Relaxed structures: SnBi2Se2S

A uniaxial stress strained SnBi2Se2S along [010]. Positive strain is tensile. Indices refer to the conventional cell of the ordered crystal (Imm2). The atoms and the rest of the lattice relaxed, so that the only stress is the imposed one.

SnBi2Se2S (Imm2), -0.5% uniaxial strain along [010], relaxed in PBE (VASP):
{"group": "Imm2", "cell": {"a": 4.634, "b": 6.044, "c": 11.728}, "sites": [["Bi", "2a", 0, 0, 0.1752], ["Bi", "2a", 0, 0, 0.8339], ["S", "2b", 0, 0.5, 0.8308], ["Se", "2b", 0, 0.5, 0.1676], ["Se", "2b", 0, 0.5, 0.5025], ["Sn", "2a", 0, 0, 0.49]]}

SnBi2Se2S (Imm2), +0.5% uniaxial strain along [010], relaxed in PBE (VASP):
{"group": "Imm2", "cell": {"a": 4.604, "b": 6.105, "c": 11.756}, "sites": [["Bi", "2a", 0, 0, 0.1764], ["Bi", "2a", 0, 0, 0.8335], ["S", "2b", 0, 0.5, 0.8304], ["Se", "2b", 0, 0.5, 0.1678], ["Se", "2b", 0, 0.5, 0.5021], ["Sn", "2a", 0, 0, 0.4898]]}

SnBi2Se2S (Imm2), +1% uniaxial strain along [010], relaxed in PBE (VASP):
{"group": "Imm2", "cell": {"a": 4.591, "b": 6.135, "c": 11.771}, "sites": [["Bi", "2a", 0, 0, 0.1767], ["Bi", "2a", 0, 0, 0.8333], ["S", "2b", 0, 0.5, 0.8303], ["Se", "2b", 0, 0.5, 0.1679], ["Se", "2b", 0, 0.5, 0.5021], ["Sn", "2a", 0, 0, 0.4897]]}

SnBi2Se2S (Imm2), +1% uniaxial strain along [010], other dimensions held, relaxed in PBE (VASP):
{"group": "Imm2", "cell": {"a": 4.618, "b": 6.135, "c": 11.743}, "sites": [["Bi", "2a", 0, 0, 0.1766], ["Bi", "2a", 0, 0, 0.8333], ["S", "2b", 0, 0.5, 0.8302], ["Se", "2b", 0, 0.5, 0.1681], ["Se", "2b", 0, 0.5, 0.502], ["Sn", "2a", 0, 0, 0.4898]]}
